Relaxed structures: BaSrCaFeO6

In BaSrCaFeO6, one Ca atom in 4 was replaced by Mg, K or Sc. All runs used one cell of 40 atoms, in which the atoms and the lattice relaxed.

Mg substituting for Ca in BaSrCaFeO6 (F-43m), 1 in 4, spin-polarized, relaxed in r2SCAN:
{"group": "P-43m", "cell": {"a": 8.078}, "sites": [["Ba", "4e", 0.2478, 0.2478, 0.2478], ["Ca", "3c", 0, 0.5, 0.5], ["Fe", "1b", 0.5, 0.5, 0.5], ["Fe", "3d", 0, 0, 0.5], ["Mg", "1a", 0, 0, 0], ["O", "6f", 0, 0, 0.2632], ["O", "6g", 0.2753, 0.5, 0.5], ["O", "12h", 0, 0.2246, 0.5], ["Sr", "4e", 0.2397, 0.2397, 0.7603]]}

Mg substituting for Ca in BaSrCaFeO6 (F-43m), 1 in 4, spin-polarized, relaxed in PBEsol:
{"group": "P-43m", "cell": {"a": 8.026}, "sites": [["Ba", "4e", 0.2481, 0.2481, 0.2481], ["Ca", "3c", 0, 0.5, 0.5], ["Fe", "1b", 0.5, 0.5, 0.5], ["Fe", "3d", 0, 0, 0.5], ["Mg", "1a", 0, 0, 0], ["O", "6f", 0, 0, 0.263], ["O", "6g", 0.2741, 0.5, 0.5], ["O", "12h", 0, 0.2254, 0.5], ["Sr", "4e", 0.2408, 0.2408, 0.7592]]}

K substituting for Ca in BaSrCaFeO6 (F-43m), 1 in 4, spin-polarized, relaxed in r2SCAN:
40
Lattice="8.2304 -0.0219 -0.0088 0.022 -8.1946 0.0382 0.0089 0.0384 -8.1894" pbc="T T T"
Sr 3.98 -7.995 -7.986
O 2.131 -6.097 -7.957
O 6.557 -2.429 -7.839
O 4.355 -1.863 -6.426
O 0.203 -6.002 -6.188
O 7.984 -2.284 -6.238
Ca 2.07 -2.042 -6.191
O 6.327 -0.194 -6.238
O 1.966 -7.977 -6.117
Fe 2.061 -6.106 -6.108
O 2.185 -4.275 -6.072
Fe 6.119 -2.081 -6.126
O 3.919 -6.22 -6.045
Ca 6.165 -6.059 -6.043
O 5.89 -3.785 -5.604
O 6.225 -1.429 -4.462
O 1.995 -6.144 -4.254
Sr 0.104 -8.012 -4.187
Ba 0.024 -4.105 -4.061
Ba 4.056 -8.135 -4.006
Sr 3.891 -4.212 -4.043
O 1.988 -1.982 -3.924
O 6.285 -6.419 -3.816
O 0.361 -1.757 -2.507
O 4.345 -5.911 -2.176
O 3.838 -2.354 -2.188
K 6.207 -1.979 -2.06
O 8.051 -6.383 -1.983
Ca 2.08 -6.186 -2.009
Fe 6.198 -6.11 -2.048
O 6.443 -4.391 -2.034
O 1.838 -3.923 -2.031
Fe 2.123 -2.066 -2.02
O 2.364 -0.237 -1.877
O 5.915 -7.838 -1.4
O 1.923 -2.15 -0.235
O 6.115 -6.092 -0.124
Sr 0.131 -4.301 -0.051
Ba 4.116 -4.113 -0.03
Ba 0.022 -0.004 -0.015

K substituting for Ca in BaSrCaFeO6 (F-43m), 1 in 4, spin-polarized, relaxed in PBEsol:
40
Lattice="8.1412 -0.0237 -0.0061 0.0237 -8.1212 0.0105 0.0061 0.0105 -8.1608" pbc="T T T"
Sr 3.975 -7.904 -7.985
O 2.09 -6.081 -7.956
O 6.527 -2.392 -7.815
O 4.322 -1.861 -6.488
O 0.193 -5.968 -6.16
O 7.925 -2.241 -6.159
Ca 2.07 -2.033 -6.168
O 6.251 -0.173 -6.233
O 1.947 -7.925 -6.107
O 3.876 -6.165 -6.058
Fe 2.029 -6.076 -6.108
Ca 6.097 -5.997 -6.053
O 2.142 -4.252 -6.096
Fe 6.065 -2.058 -6.112
O 5.838 -3.749 -5.557
O 6.141 -1.409 -4.443
O 1.975 -6.093 -4.253
Sr 0.092 -7.972 -4.21
Sr 3.806 -4.196 -4.09
Ba 4.009 -8.075 -3.992
Ba 0.034 -4.078 -4.031
O 2.125 -2.059 -3.946
O 6.199 -6.308 -3.842
O 0.375 -1.734 -2.467
O 3.742 -2.374 -2.285
O 4.281 -5.847 -2.189
O 7.96 -6.447 -2.058
Fe 6.124 -6.144 -2.065
K 6.125 -2.022 -2.066
Ca 2.039 -6.146 -2.02
O 1.75 -3.914 -1.982
Fe 2.033 -2.053 -2.005
O 6.422 -4.433 -1.867
O 2.353 -0.245 -1.858
O 5.801 -7.788 -1.541
O 1.911 -2.133 -0.224
O 6.088 -5.964 -0.116
Ba 4.059 -4.083 -0.073
Sr 0.136 -4.256 -0.004
Ba 0.001 -0.016 -0.027

Sc substituting for Ca in BaSrCaFeO6 (F-43m), 1 in 4, spin-polarized, relaxed in r2SCAN:
{"group": "P-43m", "cell": {"a": 8.083}, "sites": [["Ba", "4e", 0.2492, 0.2492, 0.2492], ["Ca", "3c", 0, 0.5, 0.5], ["Fe", "1b", 0.5, 0.5, 0.5], ["Fe", "3d", 0, 0, 0.5], ["O", "6f", 0, 0, 0.2612], ["O", "6g", 0.2746, 0.5, 0.5], ["O", "12h", 0, 0.224, 0.5], ["Sc", "1a", 0, 0, 0], ["Sr", "4e", 0.2441, 0.2441, 0.7559]]}

Sc substituting for Ca in BaSrCaFeO6 (F-43m), 1 in 4, spin-polarized, relaxed in PBEsol:
{"group": "P-43m", "cell": {"a": 8.029}, "sites": [["Ba", "4e", 0.2498, 0.2498, 0.2498], ["Ca", "3c", 0, 0.5, 0.5], ["Fe", "1b", 0.5, 0.5, 0.5], ["Fe", "3d", 0, 0, 0.5], ["O", "6f", 0, 0, 0.261], ["O", "6g", 0.2735, 0.5, 0.5], ["O", "12h", 0, 0.2249, 0.5], ["Sc", "1a", 0, 0, 0], ["Sr", "4e", 0.2458, 0.2458, 0.7542]]}
